Relaxed structures: NbO2

Shear strain was applied to NbO2 between [001] and [110]. The strain is the decrease of the right angle between them, in hundredths of a radian. Only the atoms relaxed in the strained cells.

NbO2 (I41/a), +1.2% shear strain between [001] and [110], relaxed in HSE06:
{"group": "P-1", "cell": {"a": 5.938, "b": 10.106, "c": 10.14, "alpha": 85.26, "beta": 72.98, "gamma": 73.6}, "sites": [["Nb", "2i", 0.0943, 0.2401, 0.5108], ["Nb", "2i", 0.0981, 0.7611, 0.9899], ["Nb", "2i", 0.1055, 0.4901, 0.7392], ["Nb", "2i", 0.1646, 0.9896, 0.2405], ["Nb", "2i", 0.3454, 0.2605, 0.9901], ["Nb", "2i", 0.3484, 0.739, 0.511], ["Nb", "2i", 0.3591, 0.4894, 0.2387], ["Nb", "2i", 0.412, 0.989, 0.7394], ["O", "2i", 0.0074, 0.3616, 0.1122], ["O", "2i", 0.021, 0.8611, 0.6125], ["O", "2i", 0.1244, 0.9007, 0.8505], ["O", "2i", 0.1268, 0.1008, 0.649], ["O", "2i", 0.1315, 0.6113, 0.1383], ["O", "2i", 0.1316, 0.3873, 0.3614], ["O", "2i", 0.2304, 0.1384, 0.8885], ["O", "2i", 0.2418, 0.638, 0.3885], ["O", "2i", 0.2749, 0.8508, 0.1012], ["O", "2i", 0.2755, 0.351, 0.6007], ["O", "2i", 0.3743, 0.399, 0.8506], ["O", "2i", 0.3779, 0.5996, 0.6501], ["O", "2i", 0.3801, 0.8884, 0.3616], ["O", "2i", 0.3819, 0.1123, 0.1386], ["O", "2i", 0.472, 0.65, 0.9006], ["O", "2i", 0.4746, 0.1497, 0.4008]]}

NbO2 (I41/a), +1.2% shear strain between [001] and [110], relaxed in PBEsol:
{"group": "P-1", "cell": {"a": 5.994, "b": 10.058, "c": 10.093, "alpha": 85.12, "beta": 72.73, "gamma": 73.36}, "sites": [["Nb", "2i", 0.0948, 0.2425, 0.5076], ["Nb", "2i", 0.0964, 0.765, 0.9907], ["Nb", "2i", 0.1041, 0.4933, 0.7413], ["Nb", "2i", 0.1614, 0.9926, 0.2431], ["Nb", "2i", 0.3468, 0.2581, 0.9934], ["Nb", "2i", 0.3527, 0.735, 0.5102], ["Nb", "2i", 0.3616, 0.4904, 0.2346], ["Nb", "2i", 0.4118, 0.9901, 0.7353], ["O", "2i", 0.0034, 0.6404, 0.8868], ["O", "2i", 0.0338, 0.859, 0.614], ["O", "2i", 0.1273, 0.1014, 0.6478], ["O", "2i", 0.1288, 0.9051, 0.8493], ["O", "2i", 0.1294, 0.6132, 0.1386], ["O", "2i", 0.1461, 0.3857, 0.359], ["O", "2i", 0.2323, 0.1388, 0.8868], ["O", "2i", 0.2429, 0.6378, 0.3868], ["O", "2i", 0.273, 0.8522, 0.1015], ["O", "2i", 0.2744, 0.3523, 0.6009], ["O", "2i", 0.3741, 0.3985, 0.8518], ["O", "2i", 0.3811, 0.8862, 0.3613], ["O", "2i", 0.3856, 0.5951, 0.6515], ["O", "2i", 0.3922, 0.1132, 0.1407], ["O", "2i", 0.4624, 0.6511, 0.9051], ["O", "2i", 0.4774, 0.1507, 0.4053]]}

NbO2 (I41/a), +1.2% shear strain between [001] and [110], relaxed in r2SCAN:
{"group": "P-1", "cell": {"a": 5.99, "b": 10.125, "c": 10.159, "alpha": 85.19, "beta": 72.86, "gamma": 73.48}, "sites": [["Nb", "2i", 0.0952, 0.5097, 0.2411], ["Nb", "2i", 0.098, 0.9897, 0.7618], ["Nb", "2i", 0.1047, 0.7407, 0.49], ["Nb", "2i", 0.1636, 0.2403, 0.9908], ["Nb", "2i", 0.3449, 0.9905, 0.2601], ["Nb", "2i", 0.3494, 0.5105, 0.7388], ["Nb", "2i", 0.3599, 0.2385, 0.4892], ["Nb", "2i", 0.4118, 0.7385, 0.99], ["O", "2i", 0.0029, 0.1134, 0.3614], ["O", "2i", 0.0238, 0.6128, 0.8615], ["O", "2i", 0.1251, 0.6489, 0.1014], ["O", "2i", 0.1286, 0.8498, 0.9014], ["O", "2i", 0.1316, 0.1378, 0.6121], ["O", "2i", 0.1375, 0.3612, 0.3866], ["O", "2i", 0.2288, 0.8881, 0.1379], ["O", "2i", 0.2435, 0.3876, 0.6382], ["O", "2i", 0.2739, 0.1014, 0.8508], ["O", "2i", 0.2762, 0.601, 0.3513], ["O", "2i", 0.3772, 0.8511, 0.399], ["O", "2i", 0.3778, 0.6498, 0.5983], ["O", "2i", 0.3832, 0.3618, 0.8879], ["O", "2i", 0.3837, 0.1381, 0.1128], ["O", "2i", 0.47, 0.9015, 0.6503], ["O", "2i", 0.4762, 0.4015, 0.1499]]}

NbO2 (I41/a), +1.2% shear strain between [001] and [110], relaxed in r2SCAN+D3(BJ)-ATM:
{"group": "P-1", "cell": {"a": 5.982, "b": 10.109, "c": 10.143, "alpha": 85.19, "beta": 72.85, "gamma": 73.48}, "sites": [["Nb", "2i", 0.0951, 0.2408, 0.5099], ["Nb", "2i", 0.0982, 0.7617, 0.9899], ["Nb", "2i", 0.1049, 0.4904, 0.7401], ["Nb", "2i", 0.1634, 0.9903, 0.2411], ["Nb", "2i", 0.3457, 0.2595, 0.9908], ["Nb", "2i", 0.349, 0.7383, 0.5108], ["Nb", "2i", 0.3599, 0.4897, 0.2381], ["Nb", "2i", 0.4121, 0.9895, 0.7385], ["O", "2i", 0.0033, 0.3618, 0.113], ["O", "2i", 0.0243, 0.8611, 0.6135], ["O", "2i", 0.1265, 0.9017, 0.8499], ["O", "2i", 0.1276, 0.1008, 0.6487], ["O", "2i", 0.1338, 0.612, 0.1375], ["O", "2i", 0.1357, 0.3865, 0.3614], ["O", "2i", 0.2288, 0.1381, 0.8877], ["O", "2i", 0.2435, 0.6377, 0.3877], ["O", "2i", 0.2736, 0.8511, 0.1011], ["O", "2i", 0.2764, 0.3509, 0.6009], ["O", "2i", 0.3753, 0.3987, 0.8508], ["O", "2i", 0.3799, 0.5981, 0.6504], ["O", "2i", 0.3815, 0.8874, 0.3619], ["O", "2i", 0.3856, 0.113, 0.1385], ["O", "2i", 0.4697, 0.6504, 0.9016], ["O", "2i", 0.4763, 0.15, 0.402]]}

NbO2 (I41/a), +2.4% shear strain between [001] and [110], relaxed in HSE06:
{"group": "P-1", "cell": {"a": 5.938, "b": 10.072, "c": 10.14, "alpha": 85.44, "beta": 72.97, "gamma": 74.24}, "sites": [["Nb", "2i", 0.0949, 0.5106, 0.2409], ["Nb", "2i", 0.0974, 0.9895, 0.7616], ["Nb", "2i", 0.1052, 0.7401, 0.489], ["Nb", "2i", 0.1641, 0.2394, 0.9905], ["Nb", "2i", 0.3443, 0.9901, 0.2613], ["Nb", "2i", 0.3485, 0.511, 0.7396], ["Nb", "2i", 0.3593, 0.239, 0.4886], ["Nb", "2i", 0.4118, 0.739, 0.9901], ["O", "2i", 0.0079, 0.1128, 0.3613], ["O", "2i", 0.0215, 0.6121, 0.8614], ["O", "2i", 0.1228, 0.6493, 0.1014], ["O", "2i", 0.1286, 0.85, 0.9004], ["O", "2i", 0.1289, 0.138, 0.6115], ["O", "2i", 0.1351, 0.3608, 0.3872], ["O", "2i", 0.2291, 0.8889, 0.1382], ["O", "2i", 0.2406, 0.3881, 0.6385], ["O", "2i", 0.2764, 0.1012, 0.8503], ["O", "2i", 0.2769, 0.6006, 0.3513], ["O", "2i", 0.3746, 0.6495, 0.5991], ["O", "2i", 0.3773, 0.8509, 0.3995], ["O", "2i", 0.3793, 0.1381, 0.112], ["O", "2i", 0.3824, 0.3614, 0.8885], ["O", "2i", 0.4708, 0.9005, 0.6502], ["O", "2i", 0.4739, 0.4006, 0.1494]]}

NbO2 (I41/a), +2.4% shear strain between [001] and [110], relaxed in PBEsol:
{"group": "P-1", "cell": {"a": 5.994, "b": 10.024, "c": 10.093, "alpha": 85.3, "beta": 72.73, "gamma": 73.98}, "sites": [["Nb", "2i", 0.0951, 0.5077, 0.2439], ["Nb", "2i", 0.0956, 0.9904, 0.7656], ["Nb", "2i", 0.1029, 0.7427, 0.4917], ["Nb", "2i", 0.1595, 0.2416, 0.9936], ["Nb", "2i", 0.3453, 0.9936, 0.2595], ["Nb", "2i", 0.3526, 0.5102, 0.7358], ["Nb", "2i", 0.3622, 0.2351, 0.4894], ["Nb", "2i", 0.4121, 0.7351, 0.9913], ["O", "2i", 0.0042, 0.8853, 0.6411], ["O", "2i", 0.0331, 0.6128, 0.8595], ["O", "2i", 0.1241, 0.648, 0.1018], ["O", "2i", 0.1289, 0.1375, 0.6133], ["O", "2i", 0.1337, 0.8487, 0.905], ["O", "2i", 0.1483, 0.3588, 0.3858], ["O", "2i", 0.2315, 0.8873, 0.1386], ["O", "2i", 0.2424, 0.386, 0.6387], ["O", "2i", 0.2751, 0.1016, 0.8516], ["O", "2i", 0.2766, 0.6011, 0.3523], ["O", "2i", 0.3768, 0.8524, 0.3993], ["O", "2i", 0.3817, 0.6506, 0.5947], ["O", "2i", 0.382, 0.3609, 0.8869], ["O", "2i", 0.3893, 0.1401, 0.1127], ["O", "2i", 0.4613, 0.9046, 0.6518], ["O", "2i", 0.4768, 0.4049, 0.1504]]}

NbO2 (I41/a), +2.4% shear strain between [001] and [110], relaxed in r2SCAN:
{"group": "P-1", "cell": {"a": 5.99, "b": 10.091, "c": 10.159, "alpha": 85.37, "beta": 72.85, "gamma": 74.11}, "sites": [["Nb", "2i", 0.095, 0.51, 0.2417], ["Nb", "2i", 0.0974, 0.99, 0.7622], ["Nb", "2i", 0.1045, 0.741, 0.4897], ["Nb", "2i", 0.1631, 0.2403, 0.9913], ["Nb", "2i", 0.3445, 0.9906, 0.2606], ["Nb", "2i", 0.3495, 0.5105, 0.739], ["Nb", "2i", 0.36, 0.2384, 0.4886], ["Nb", "2i", 0.4116, 0.7384, 0.9902], ["O", "2i", 0.0036, 0.1136, 0.3612], ["O", "2i", 0.0249, 0.6125, 0.8615], ["O", "2i", 0.1242, 0.6487, 0.1014], ["O", "2i", 0.1298, 0.8497, 0.9012], ["O", "2i", 0.131, 0.1374, 0.6119], ["O", "2i", 0.1388, 0.3609, 0.3864], ["O", "2i", 0.2281, 0.8882, 0.1377], ["O", "2i", 0.2425, 0.3871, 0.6384], ["O", "2i", 0.2751, 0.1018, 0.8506], ["O", "2i", 0.2771, 0.601, 0.3516], ["O", "2i", 0.3769, 0.6496, 0.5982], ["O", "2i", 0.3781, 0.8512, 0.3993], ["O", "2i", 0.3827, 0.1377, 0.1125], ["O", "2i", 0.3842, 0.3616, 0.8879], ["O", "2i", 0.4687, 0.9016, 0.6506], ["O", "2i", 0.4752, 0.4014, 0.1499]]}

NbO2 (I41/a), +2.4% shear strain between [001] and [110], relaxed in r2SCAN+D3(BJ)-ATM:
{"group": "P-1", "cell": {"a": 5.982, "b": 10.075, "c": 10.143, "alpha": 85.37, "beta": 72.85, "gamma": 74.11}, "sites": [["Nb", "2i", 0.0945, 0.241, 0.5106], ["Nb", "2i", 0.0976, 0.7618, 0.9906], ["Nb", "2i", 0.1052, 0.4909, 0.7395], ["Nb", "2i", 0.1627, 0.9903, 0.2419], ["Nb", "2i", 0.3461, 0.2598, 0.991], ["Nb", "2i", 0.3485, 0.7382, 0.511], ["Nb", "2i", 0.3597, 0.4895, 0.2376], ["Nb", "2i", 0.4122, 0.9891, 0.7388], ["O", "2i", 0.0046, 0.3621, 0.1125], ["O", "2i", 0.0252, 0.8607, 0.6136], ["O", "2i", 0.1253, 0.9015, 0.8502], ["O", "2i", 0.1294, 0.1005, 0.6485], ["O", "2i", 0.1342, 0.6117, 0.1376], ["O", "2i", 0.135, 0.3862, 0.3614], ["O", "2i", 0.2287, 0.1383, 0.8874], ["O", "2i", 0.2428, 0.6373, 0.3876], ["O", "2i", 0.2744, 0.8511, 0.1016], ["O", "2i", 0.2776, 0.3511, 0.6008], ["O", "2i", 0.3743, 0.3987, 0.8506], ["O", "2i", 0.3807, 0.8872, 0.3618], ["O", "2i", 0.3811, 0.5984, 0.6506], ["O", "2i", 0.3861, 0.1127, 0.1384], ["O", "2i", 0.4681, 0.6507, 0.9016], ["O", "2i", 0.475, 0.1499, 0.4022]]}

NbO2 (I41/a), +3.6% shear strain between [001] and [110], relaxed in HSE06:
{"group": "P-1", "cell": {"a": 5.939, "b": 10.039, "c": 10.14, "alpha": 85.62, "beta": 72.97, "gamma": 74.87}, "sites": [["Nb", "2i", 0.0955, 0.5108, 0.241], ["Nb", "2i", 0.0966, 0.9899, 0.7619], ["Nb", "2i", 0.1047, 0.7405, 0.4886], ["Nb", "2i", 0.1631, 0.2394, 0.9908], ["Nb", "2i", 0.3444, 0.9895, 0.2617], ["Nb", "2i", 0.3481, 0.5107, 0.7396], ["Nb", "2i", 0.3594, 0.239, 0.4877], ["Nb", "2i", 0.4125, 0.739, 0.99], ["O", "2i", 0.0097, 0.1127, 0.3612], ["O", "2i", 0.0227, 0.6119, 0.8612], ["O", "2i", 0.1228, 0.6489, 0.101], ["O", "2i", 0.1291, 0.1373, 0.6111], ["O", "2i", 0.1301, 0.85, 0.8999], ["O", "2i", 0.1355, 0.3608, 0.387], ["O", "2i", 0.2279, 0.8888, 0.1378], ["O", "2i", 0.2381, 0.3873, 0.6388], ["O", "2i", 0.2771, 0.1018, 0.8501], ["O", "2i", 0.278, 0.601, 0.3513], ["O", "2i", 0.3735, 0.649, 0.599], ["O", "2i", 0.3773, 0.1373, 0.1116], ["O", "2i", 0.3783, 0.8512, 0.4], ["O", "2i", 0.3832, 0.3615, 0.8888], ["O", "2i", 0.4698, 0.9002, 0.6509], ["O", "2i", 0.4737, 0.4002, 0.1497]]}

NbO2 (I41/a), +3.6% shear strain between [001] and [110], relaxed in PBEsol:
{"group": "P-1", "cell": {"a": 5.994, "b": 9.991, "c": 10.093, "alpha": 85.48, "beta": 72.72, "gamma": 74.62}, "sites": [["Nb", "2i", 0.0949, 0.2425, 0.5089], ["Nb", "2i", 0.097, 0.7644, 0.9914], ["Nb", "2i", 0.1054, 0.4935, 0.7392], ["Nb", "2i", 0.16, 0.9917, 0.244], ["Nb", "2i", 0.3463, 0.2592, 0.994], ["Nb", "2i", 0.3496, 0.7356, 0.5114], ["Nb", "2i", 0.3607, 0.4905, 0.2346], ["Nb", "2i", 0.4125, 0.9898, 0.7365], ["O", "2i", 0.0012, 0.6394, 0.8875], ["O", "2i", 0.0336, 0.8591, 0.6145], ["O", "2i", 0.1264, 0.9047, 0.8498], ["O", "2i", 0.1308, 0.101, 0.648], ["O", "2i", 0.1309, 0.6122, 0.1386], ["O", "2i", 0.1444, 0.3849, 0.3591], ["O", "2i", 0.2291, 0.1395, 0.8873], ["O", "2i", 0.2412, 0.6373, 0.3868], ["O", "2i", 0.2757, 0.8516, 0.1015], ["O", "2i", 0.2785, 0.3521, 0.6003], ["O", "2i", 0.3722, 0.3984, 0.8511], ["O", "2i", 0.3801, 0.8855, 0.3608], ["O", "2i", 0.3877, 0.5955, 0.652], ["O", "2i", 0.3928, 0.1125, 0.1401], ["O", "2i", 0.4607, 0.6513, 0.9047], ["O", "2i", 0.4762, 0.1499, 0.4052]]}

NbO2 (I41/a), +3.6% shear strain between [001] and [110], relaxed in r2SCAN:
{"group": "P-1", "cell": {"a": 5.991, "b": 10.057, "c": 10.159, "alpha": 85.55, "beta": 72.85, "gamma": 74.75}, "sites": [["Nb", "2i", 0.0949, 0.5102, 0.2422], ["Nb", "2i", 0.097, 0.9901, 0.7624], ["Nb", "2i", 0.1045, 0.7412, 0.4892], ["Nb", "2i", 0.1627, 0.24, 0.9917], ["Nb", "2i", 0.344, 0.9906, 0.2612], ["Nb", "2i", 0.3492, 0.5106, 0.7393], ["Nb", "2i", 0.3599, 0.2385, 0.4881], ["Nb", "2i", 0.4114, 0.7385, 0.9905], ["O", "2i", 0.0044, 0.114, 0.3611], ["O", "2i", 0.0256, 0.6123, 0.8615], ["O", "2i", 0.1232, 0.6486, 0.1014], ["O", "2i", 0.1308, 0.137, 0.6117], ["O", "2i", 0.131, 0.8496, 0.9011], ["O", "2i", 0.1397, 0.3607, 0.3862], ["O", "2i", 0.227, 0.8884, 0.1377], ["O", "2i", 0.2418, 0.3867, 0.6386], ["O", "2i", 0.2763, 0.1021, 0.8503], ["O", "2i", 0.2784, 0.6009, 0.3517], ["O", "2i", 0.3759, 0.6493, 0.598], ["O", "2i", 0.3791, 0.8513, 0.3997], ["O", "2i", 0.3819, 0.1372, 0.1122], ["O", "2i", 0.3851, 0.3615, 0.888], ["O", "2i", 0.4676, 0.9014, 0.651], ["O", "2i", 0.4741, 0.4013, 0.1498]]}

NbO2 (I41/a), +3.6% shear strain between [001] and [110], relaxed in r2SCAN+D3(BJ)-ATM:
{"group": "P-1", "cell": {"a": 5.982, "b": 10.041, "c": 10.143, "alpha": 85.55, "beta": 72.85, "gamma": 74.74}, "sites": [["Nb", "2i", 0.094, 0.2411, 0.5108], ["Nb", "2i", 0.0979, 0.7616, 0.9907], ["Nb", "2i", 0.1054, 0.4907, 0.7388], ["Nb", "2i", 0.1626, 0.9899, 0.2424], ["Nb", "2i", 0.3459, 0.26, 0.9916], ["Nb", "2i", 0.348, 0.7384, 0.5118], ["Nb", "2i", 0.3594, 0.49, 0.2375], ["Nb", "2i", 0.4116, 0.9892, 0.7393], ["O", "2i", 0.0056, 0.3627, 0.1123], ["O", "2i", 0.0263, 0.8607, 0.6139], ["O", "2i", 0.1238, 0.9015, 0.8502], ["O", "2i", 0.1306, 0.1006, 0.6483], ["O", "2i", 0.1346, 0.3859, 0.3612], ["O", "2i", 0.1352, 0.6117, 0.1376], ["O", "2i", 0.2272, 0.1384, 0.8878], ["O", "2i", 0.2423, 0.637, 0.388], ["O", "2i", 0.2755, 0.8512, 0.1015], ["O", "2i", 0.279, 0.3511, 0.6003], ["O", "2i", 0.3734, 0.3981, 0.8501], ["O", "2i", 0.3805, 0.8867, 0.3616], ["O", "2i", 0.382, 0.5984, 0.651], ["O", "2i", 0.387, 0.1124, 0.1384], ["O", "2i", 0.4673, 0.6506, 0.9014], ["O", "2i", 0.4739, 0.1495, 0.4022]]}
